Relaxed structures: Pb5S2SeTe2

In Pb5S2SeTe2, every Pb atom was replaced by Ge, Sn or Hg. Each began in the structure of Pb5S2SeTe2, and the atoms and the lattice relaxed within its symmetry.

Pb5S2SeTe2 (I4mm), unstable to distortion according to a learned potential, relaxed in optB88-vdW (CP2K):
{"group": "I4mm", "cell": {"a": 4.474, "c": 32.43}, "sites": [["Pb", "2a", 0, 0, 0.0108], ["Pb", "2a", 0, 0, 0.1963], ["Pb", "2a", 0, 0, 0.4], ["Pb", "2a", 0, 0, 0.605], ["Pb", "2a", 0, 0, 0.8101], ["S", "2a", 0, 0, 0.0984], ["S", "2a", 0, 0, 0.8966], ["Se", "2a", 0, 0, 0.6941], ["Te", "2a", 0, 0, 0.2931], ["Te", "2a", 0, 0, 0.4957]]}

Ge5S2SeTe2 (I4mm), unstable to distortion according to a learned potential, relaxed in optB88-vdW (CP2K):
{"group": "I4mm", "cell": {"a": 4.127, "c": 29.934}, "sites": [["Ge", "2a", 0, 0, 0.0136], ["Ge", "2a", 0, 0, 0.1986], ["Ge", "2a", 0, 0, 0.4014], ["Ge", "2a", 0, 0, 0.6062], ["Ge", "2a", 0, 0, 0.8115], ["S", "2a", 0, 0, 0.0961], ["S", "2a", 0, 0, 0.8934], ["Se", "2a", 0, 0, 0.6919], ["Te", "2a", 0, 0, 0.2926], ["Te", "2a", 0, 0, 0.4947]]}

Sn5S2SeTe2 (I4mm), unstable to distortion according to a learned potential, relaxed in optB88-vdW (CP2K):
{"group": "I4mm", "cell": {"a": 4.401, "c": 31.884}, "sites": [["S", "2a", 0, 0, 0.0977], ["S", "2a", 0, 0, 0.8945], ["Se", "2a", 0, 0, 0.6933], ["Sn", "2a", 0, 0, 0.0124], ["Sn", "2a", 0, 0, 0.1974], ["Sn", "2a", 0, 0, 0.4005], ["Sn", "2a", 0, 0, 0.6058], ["Sn", "2a", 0, 0, 0.8102], ["Te", "2a", 0, 0, 0.2931], ["Te", "2a", 0, 0, 0.4953]]}

Hg5S2SeTe2 (I4mm), unstable to distortion according to a learned potential, relaxed in optB88-vdW (CP2K):
{"group": "I4mm", "cell": {"a": 4.2, "c": 29.44}, "sites": [["Hg", "2a", 0, 0, 0.1918], ["Hg", "2a", 0, 0, 0.3997], ["Hg", "2a", 0, 0, 0.6039], ["Hg", "2a", 0, 0, 0.8062], ["Hg", "2a", 0, 0, 0.9993], ["S", "2a", 0, 0, 0.1013], ["S", "2a", 0, 0, 0.9012], ["Se", "2a", 0, 0, 0.6969], ["Te", "2a", 0, 0, 0.2968], ["Te", "2a", 0, 0, 0.503]]}

Sn5S2SeTe2 (I4mm), held on the lattice of Pb5S2SeTe2, relaxed in PBE (VASP):
{"group": "I4mm", "cell": {"a": 4.434, "c": 32.428}, "sites": [["S", "2a", 0, 0, 0.0983], ["S", "2a", 0, 0, 0.892], ["Se", "2a", 0, 0, 0.6914], ["Sn", "2a", 0, 0, 0.0154], ["Sn", "2a", 0, 0, 0.1982], ["Sn", "2a", 0, 0, 0.4002], ["Sn", "2a", 0, 0, 0.6062], ["Sn", "2a", 0, 0, 0.8106], ["Te", "2a", 0, 0, 0.2932], ["Te", "2a", 0, 0, 0.4947]]}

Sn5S2SeTe2 (I4mm), held on the lattice of Pb5S2SeTe2, relaxed in optB88-vdW (CP2K):
{"group": "I4mm", "cell": {"a": 4.472, "c": 32.477}, "sites": [["S", "2a", 0, 0, 0.0971], ["S", "2a", 0, 0, 0.8933], ["Se", "2a", 0, 0, 0.6919], ["Sn", "2a", 0, 0, 0.0137], ["Sn", "2a", 0, 0, 0.1984], ["Sn", "2a", 0, 0, 0.4013], ["Sn", "2a", 0, 0, 0.6063], ["Sn", "2a", 0, 0, 0.8108], ["Te", "2a", 0, 0, 0.2926], ["Te", "2a", 0, 0, 0.4947]]}
